Relaxed structures: InGa4AlP6

In InGa4AlP6, every In atom was replaced by Sc, Lu or Tl. Each began in the structure of InGa4AlP6, and the atoms and the lattice relaxed within its symmetry.

InGa4AlP6 (P3m1), relaxed in r2SCAN (our DFT code):
{"group": "P3m1", "cell": {"a": 3.908, "c": 19.215}, "sites": [["Al", "1a", 0, 0, 0.826], ["Ga", "1a", 0, 0, 0.337], ["Ga", "1b", "1/3", "2/3", 0.4999], ["Ga", "1c", "2/3", "1/3", 0.1742], ["Ga", "1c", "2/3", "1/3", 0.6629], ["In", "1b", "1/3", "2/3", 0.0016], ["P", "1a", 0, 0, 0.4599], ["P", "1a", 0, 0, 0.9484], ["P", "1b", "1/3", "2/3", 0.1341], ["P", "1b", "1/3", "2/3", 0.6228], ["P", "1c", "2/3", "1/3", 0.2971], ["P", "1c", "2/3", "1/3", 0.7861]]}

InGa4AlP6 (P3m1), relaxed in PBEsol (our DFT code):
{"group": "P3m1", "cell": {"a": 3.898, "c": 19.16}, "sites": [["Al", "1a", 0, 0, 0.8261], ["Ga", "1a", 0, 0, 0.3369], ["Ga", "1b", "1/3", "2/3", 0.4998], ["Ga", "1c", "2/3", "1/3", 0.174], ["Ga", "1c", "2/3", "1/3", 0.6628], ["In", "1b", "1/3", "2/3", 0.0018], ["P", "1a", 0, 0, 0.4599], ["P", "1a", 0, 0, 0.9488], ["P", "1b", "1/3", "2/3", 0.134], ["P", "1b", "1/3", "2/3", 0.6227], ["P", "1c", "2/3", "1/3", 0.297], ["P", "1c", "2/3", "1/3", 0.7861]]}

InGa4AlP6 (P3m1), relaxed in LDA (GPAW):
{"group": "P3m1", "cell": {"a": 3.886, "c": 19.082}, "sites": [["Al", "1a", 0, 0, 0.8268], ["Ga", "1a", 0, 0, 0.3365], ["Ga", "1b", "1/3", "2/3", 0.5], ["Ga", "1c", "2/3", "1/3", 0.173], ["Ga", "1c", "2/3", "1/3", 0.6637], ["In", "1b", "1/3", "2/3", 0.0012], ["P", "1a", 0, 0, 0.4599], ["P", "1a", 0, 0, 0.9493], ["P", "1b", "1/3", "2/3", 0.1326], ["P", "1b", "1/3", "2/3", 0.6233], ["P", "1c", "2/3", "1/3", 0.2963], ["P", "1c", "2/3", "1/3", 0.7874]]}

InGa4AlP6 (P3m1), relaxed in r2SCAN+SOC (our DFT code):
{"group": "P3m1", "cell": {"a": 3.908, "c": 19.213}, "sites": [["Al", "1a", 0, 0, 0.826], ["Ga", "1a", 0, 0, 0.337], ["Ga", "1b", "1/3", "2/3", 0.4999], ["Ga", "1c", "2/3", "1/3", 0.1741], ["Ga", "1c", "2/3", "1/3", 0.6629], ["In", "1b", "1/3", "2/3", 0.0016], ["P", "1a", 0, 0, 0.4599], ["P", "1a", 0, 0, 0.9485], ["P", "1b", "1/3", "2/3", 0.1341], ["P", "1b", "1/3", "2/3", 0.6228], ["P", "1c", "2/3", "1/3", 0.2971], ["P", "1c", "2/3", "1/3", 0.7862]]}

InGa4AlP6 (P3m1), relaxed in HISS (our DFT code):
{"group": "P3m1", "cell": {"a": 3.889, "c": 19.126}, "sites": [["Al", "1a", 0, 0, 0.8264], ["Ga", "1a", 0, 0, 0.3369], ["Ga", "1b", "1/3", "2/3", 0.4999], ["Ga", "1c", "2/3", "1/3", 0.1738], ["Ga", "1c", "2/3", "1/3", 0.663], ["In", "1b", "1/3", "2/3", 0.0015], ["P", "1a", 0, 0, 0.4599], ["P", "1a", 0, 0, 0.9491], ["P", "1b", "1/3", "2/3", 0.1337], ["P", "1b", "1/3", "2/3", 0.6229], ["P", "1c", "2/3", "1/3", 0.2968], ["P", "1c", "2/3", "1/3", 0.7863]]}

InGa4AlP6 (P3m1), relaxed in HSE06 (our DFT code):
{"group": "P3m1", "cell": {"a": 3.914, "c": 19.237}, "sites": [["Al", "1a", 0, 0, 0.8263], ["Ga", "1a", 0, 0, 0.3369], ["Ga", "1b", "1/3", "2/3", 0.5], ["Ga", "1c", "2/3", "1/3", 0.1737], ["Ga", "1c", "2/3", "1/3", 0.6632], ["In", "1b", "1/3", "2/3", 0.0012], ["P", "1a", 0, 0, 0.4599], ["P", "1a", 0, 0, 0.9487], ["P", "1b", "1/3", "2/3", 0.1335], ["P", "1b", "1/3", "2/3", 0.6231], ["P", "1c", "2/3", "1/3", 0.2968], ["P", "1c", "2/3", "1/3", 0.7866]]}

ScGa4AlP6 (P3m1), relaxed in PBEsol (our DFT code):
{"group": "P3m1", "cell": {"a": 3.875, "c": 19.368}, "sites": [["Al", "1a", 0, 0, 0.8239], ["Ga", "1a", 0, 0, 0.3384], ["Ga", "1b", "1/3", "2/3", 0.5], ["Ga", "1c", "2/3", "1/3", 0.1771], ["Ga", "1c", "2/3", "1/3", 0.6617], ["P", "1a", 0, 0, 0.4603], ["P", "1a", 0, 0, 0.946], ["P", "1b", "1/3", "2/3", 0.1358], ["P", "1b", "1/3", "2/3", 0.6218], ["P", "1c", "2/3", "1/3", 0.2989], ["P", "1c", "2/3", "1/3", 0.7837], ["Sc", "1b", "1/3", "2/3", 0.0024]]}

ScGa4AlP6 (P3m1), relaxed in r2SCAN+SOC (our DFT code):
{"group": "P3m1", "cell": {"a": 3.89, "c": 19.417}, "sites": [["Al", "1a", 0, 0, 0.8236], ["Ga", "1a", 0, 0, 0.3386], ["Ga", "1b", "1/3", "2/3", 0.5001], ["Ga", "1c", "2/3", "1/3", 0.1773], ["Ga", "1c", "2/3", "1/3", 0.6617], ["P", "1a", 0, 0, 0.4604], ["P", "1a", 0, 0, 0.9455], ["P", "1b", "1/3", "2/3", 0.1362], ["P", "1b", "1/3", "2/3", 0.6218], ["P", "1c", "2/3", "1/3", 0.2991], ["P", "1c", "2/3", "1/3", 0.7837], ["Sc", "1b", "1/3", "2/3", 0.002]]}

ScGa4AlP6 (P3m1), relaxed in HISS (our DFT code):
{"group": "P3m1", "cell": {"a": 3.877, "c": 19.345}, "sites": [["Al", "1a", 0, 0, 0.8234], ["Ga", "1a", 0, 0, 0.3387], ["Ga", "1b", "1/3", "2/3", 0.5001], ["Ga", "1c", "2/3", "1/3", 0.1776], ["Ga", "1c", "2/3", "1/3", 0.6615], ["P", "1a", 0, 0, 0.4604], ["P", "1a", 0, 0, 0.9454], ["P", "1b", "1/3", "2/3", 0.1366], ["P", "1b", "1/3", "2/3", 0.6218], ["P", "1c", "2/3", "1/3", 0.2992], ["P", "1c", "2/3", "1/3", 0.7835], ["Sc", "1b", "1/3", "2/3", 0.0019]]}

ScGa4AlP6 (P3m1), relaxed in HSE06 (our DFT code):
{"group": "P3m1", "cell": {"a": 3.897, "c": 19.436}, "sites": [["Al", "1a", 0, 0, 0.8239], ["Ga", "1a", 0, 0, 0.3384], ["Ga", "1b", "1/3", "2/3", 0.5002], ["Ga", "1c", "2/3", "1/3", 0.1769], ["Ga", "1c", "2/3", "1/3", 0.662], ["P", "1a", 0, 0, 0.4604], ["P", "1a", 0, 0, 0.9457], ["P", "1b", "1/3", "2/3", 0.1357], ["P", "1b", "1/3", "2/3", 0.6221], ["P", "1c", "2/3", "1/3", 0.2988], ["P", "1c", "2/3", "1/3", 0.7843], ["Sc", "1b", "1/3", "2/3", 0.0016]]}

LuGa4AlP6 (P3m1), unstable to distortion according to a learned potential, relaxed in PBEsol (our DFT code):
{"group": "P3m1", "cell": {"a": 3.893, "c": 19.552}, "sites": [["Al", "1a", 0, 0, 0.8201], ["Ga", "1a", 0, 0, 0.3403], ["Ga", "1b", "1/3", "2/3", 0.5001], ["Ga", "1c", "2/3", "1/3", 0.181], ["Ga", "1c", "2/3", "1/3", 0.6599], ["Lu", "1b", "1/3", "2/3", 0.0029], ["P", "1a", 0, 0, 0.4611], ["P", "1a", 0, 0, 0.9409], ["P", "1b", "1/3", "2/3", 0.1403], ["P", "1b", "1/3", "2/3", 0.6208], ["P", "1c", "2/3", "1/3", 0.3016], ["P", "1c", "2/3", "1/3", 0.7809]]}

LuGa4AlP6 (P3m1), unstable to distortion according to a learned potential, relaxed in r2SCAN+SOC (our DFT code):
{"group": "P3m1", "cell": {"a": 3.908, "c": 19.594}, "sites": [["Al", "1a", 0, 0, 0.82], ["Ga", "1a", 0, 0, 0.3404], ["Ga", "1b", "1/3", "2/3", 0.5002], ["Ga", "1c", "2/3", "1/3", 0.181], ["Ga", "1c", "2/3", "1/3", 0.66], ["Lu", "1b", "1/3", "2/3", 0.0025], ["P", "1a", 0, 0, 0.4612], ["P", "1a", 0, 0, 0.9407], ["P", "1b", "1/3", "2/3", 0.1403], ["P", "1b", "1/3", "2/3", 0.6209], ["P", "1c", "2/3", "1/3", 0.3016], ["P", "1c", "2/3", "1/3", 0.7811]]}

LuGa4AlP6 (P3m1), unstable to distortion according to a learned potential, relaxed in HISS (our DFT code):
{"group": "P3m1", "cell": {"a": 3.897, "c": 19.554}, "sites": [["Al", "1a", 0, 0, 0.8192], ["Ga", "1a", 0, 0, 0.3409], ["Ga", "1b", "1/3", "2/3", 0.5002], ["Ga", "1c", "2/3", "1/3", 0.1819], ["Ga", "1c", "2/3", "1/3", 0.6597], ["Lu", "1b", "1/3", "2/3", 0.0023], ["P", "1a", 0, 0, 0.4614], ["P", "1a", 0, 0, 0.9398], ["P", "1b", "1/3", "2/3", 0.1414], ["P", "1b", "1/3", "2/3", 0.6207], ["P", "1c", "2/3", "1/3", 0.3022], ["P", "1c", "2/3", "1/3", 0.7804]]}

LuGa4AlP6 (P3m1), unstable to distortion according to a learned potential, relaxed in HSE06 (our DFT code):
{"group": "P3m1", "cell": {"a": 3.918, "c": 19.649}, "sites": [["Al", "1a", 0, 0, 0.8196], ["Ga", "1a", 0, 0, 0.3406], ["Ga", "1b", "1/3", "2/3", 0.5003], ["Ga", "1c", "2/3", "1/3", 0.1813], ["Ga", "1c", "2/3", "1/3", 0.6601], ["Lu", "1b", "1/3", "2/3", 0.0021], ["P", "1a", 0, 0, 0.4614], ["P", "1a", 0, 0, 0.94], ["P", "1b", "1/3", "2/3", 0.1406], ["P", "1b", "1/3", "2/3", 0.621], ["P", "1c", "2/3", "1/3", 0.3019], ["P", "1c", "2/3", "1/3", 0.7811]]}

TlGa4AlP6 (P3m1), relaxed in PBEsol (our DFT code):
{"group": "P3m1", "cell": {"a": 3.908, "c": 19.243}, "sites": [["Al", "1a", 0, 0, 0.8243], ["Ga", "1a", 0, 0, 0.3378], ["Ga", "1b", "1/3", "2/3", 0.4998], ["Ga", "1c", "2/3", "1/3", 0.1756], ["Ga", "1c", "2/3", "1/3", 0.6619], ["P", "1a", 0, 0, 0.4602], ["P", "1a", 0, 0, 0.9461], ["P", "1b", "1/3", "2/3", 0.1363], ["P", "1b", "1/3", "2/3", 0.6222], ["P", "1c", "2/3", "1/3", 0.2982], ["P", "1c", "2/3", "1/3", 0.7847], ["Tl", "1b", "1/3", "2/3", 0.0029]]}

TlGa4AlP6 (P3m1), relaxed in LDA (GPAW):
{"group": "P3m1", "cell": {"a": 3.896, "c": 19.157}, "sites": [["Al", "1a", 0, 0, 0.825], ["Ga", "1a", 0, 0, 0.3373], ["Ga", "1b", "1/3", "2/3", 0.5], ["Ga", "1c", "2/3", "1/3", 0.1745], ["Ga", "1c", "2/3", "1/3", 0.6628], ["P", "1a", 0, 0, 0.4602], ["P", "1a", 0, 0, 0.9468], ["P", "1b", "1/3", "2/3", 0.1348], ["P", "1b", "1/3", "2/3", 0.6228], ["P", "1c", "2/3", "1/3", 0.2975], ["P", "1c", "2/3", "1/3", 0.7861], ["Tl", "1b", "1/3", "2/3", 0.0022]]}

TlGa4AlP6 (P3m1), relaxed in r2SCAN+SOC (our DFT code):
{"group": "P3m1", "cell": {"a": 3.916, "c": 19.282}, "sites": [["Al", "1a", 0, 0, 0.8245], ["Ga", "1a", 0, 0, 0.3377], ["Ga", "1b", "1/3", "2/3", 0.4999], ["Ga", "1c", "2/3", "1/3", 0.1754], ["Ga", "1c", "2/3", "1/3", 0.6621], ["P", "1a", 0, 0, 0.4602], ["P", "1a", 0, 0, 0.9463], ["P", "1b", "1/3", "2/3", 0.136], ["P", "1b", "1/3", "2/3", 0.6223], ["P", "1c", "2/3", "1/3", 0.298], ["P", "1c", "2/3", "1/3", 0.785], ["Tl", "1b", "1/3", "2/3", 0.0026]]}

TlGa4AlP6 (P3m1), relaxed in HISS (our DFT code):
{"group": "P3m1", "cell": {"a": 3.899, "c": 19.186}, "sites": [["Al", "1a", 0, 0, 0.8249], ["Ga", "1a", 0, 0, 0.3375], ["Ga", "1b", "1/3", "2/3", 0.4998], ["Ga", "1c", "2/3", "1/3", 0.175], ["Ga", "1c", "2/3", "1/3", 0.6623], ["P", "1a", 0, 0, 0.4601], ["P", "1a", 0, 0, 0.9471], ["P", "1b", "1/3", "2/3", 0.1355], ["P", "1b", "1/3", "2/3", 0.6224], ["P", "1c", "2/3", "1/3", 0.2977], ["P", "1c", "2/3", "1/3", 0.7852], ["Tl", "1b", "1/3", "2/3", 0.0024]]}

TlGa4AlP6 (P3m1), relaxed in HSE06 (our DFT code):
{"group": "P3m1", "cell": {"a": 3.924, "c": 19.307}, "sites": [["Al", "1a", 0, 0, 0.8247], ["Ga", "1a", 0, 0, 0.3376], ["Ga", "1b", "1/3", "2/3", 0.5], ["Ga", "1c", "2/3", "1/3", 0.1751], ["Ga", "1c", "2/3", "1/3", 0.6625], ["P", "1a", 0, 0, 0.4602], ["P", "1a", 0, 0, 0.9465], ["P", "1b", "1/3", "2/3", 0.1355], ["P", "1b", "1/3", "2/3", 0.6226], ["P", "1c", "2/3", "1/3", 0.2978], ["P", "1c", "2/3", "1/3", 0.7854], ["Tl", "1b", "1/3", "2/3", 0.0022]]}
